Orthorhombic Ta2Ir5Fe from first principles

Ta2Ir5Fe was modelled from Ta2Ir5Co (Amm2) by replacing Co by Fe.

We optimised the atoms and lattice with plane-wave PBEsol in VASP, keeping the symmetry. We then ran r2SCAN (VASP) and MS1 (VASP) on the result. For comparison we relaxed it with the machine-learned potential PET-OMat-S.

Computing times, on virtual CPUs of a shared Intel Xeon server
Method | k-points | One run
PBEsol (VASP) | 9×8×8 | not given
r2SCAN (VASP) | 9×8×8 | not given
MS1 (VASP) | 9×8×8 | not given
PET-OMat-S | n/a | under 1 s on 1 CPU
PBEsol+DMFT (w2dynamics) | 8×8×8 | 11 min on 8 CPUs
One run is the wall time to compute the 8-atom cell from scratch, at fixed geometry with those k-points, plus any analysis of its bands, orbitals and charges, which differs between methods. DMFT's k-points and times are for primitive cells, which can have fewer atoms, and one run covers its bands and all the iterations of its loop.

MS1 is a meta-GGA “made simple”, with one fitted parameter. The density of states is a broadened average over interpolated bands, and can be 20% or more from the value at the Fermi level itself. The spins were started parallel, and another order may lie lower.

The crystal is orthorhombic (Amm2). Its primitive cell in JSON:
{"lattice_angstrom": [[-4.4009, 0.0, 0.0], [0.0, -2.7374, 4.7386], [0.0, 2.7374, 4.7386]], "species": ["Fe", "Ta", "Ta", "Ir", "Ir", "Ir", "Ir", "Ir"], "fractional": [[0.0, 0.4961, 0.4961], [0.0, 0.0001, 0.0001], [0.5, 0.6644, 0.6644], [0.5, 0.1706, 0.1706], [0.0, 0.0054, 0.4974], [0.0, 0.4974, 0.0054], [0.5, 0.1764, 0.6606], [0.5, 0.6606, 0.1764]]}

At 0 K, PET-OMat-S finds no imaginary vibration in a supercell of 64 atoms.

Formation energy (eV/atom): PBEsol gives −0.573, PET-OMat-S gives −0.577
Spin moment per atom (μB): PBEsol gives 0.08, r2SCAN gives 0.27, MS1 gives 0.10
Volume per atom (Å³): PBEsol gives 14.27, PET-OMat-S gives 14.72
Bulk modulus (GPa): PET-OMat-S gives 301
Density of states at E_F (states/eV per atom): PBEsol gives 0.65, r2SCAN gives 0.55, MS1 gives 0.43

It has no band gap in PBEsol, and the states at the Fermi level are mainly Ir d and Fe d. Dynamical mean-field theory (PBEsol+DMFT in w2dynamics; U = 6.6 eV and J = 0.82 eV on Fe d) describes the paramagnet at 600 K. Such results depend on U and J. The paramagnet is a Fermi liquid. It has a mass enhancement of 1.4 and unscreened d moments of up to 0.8 μB.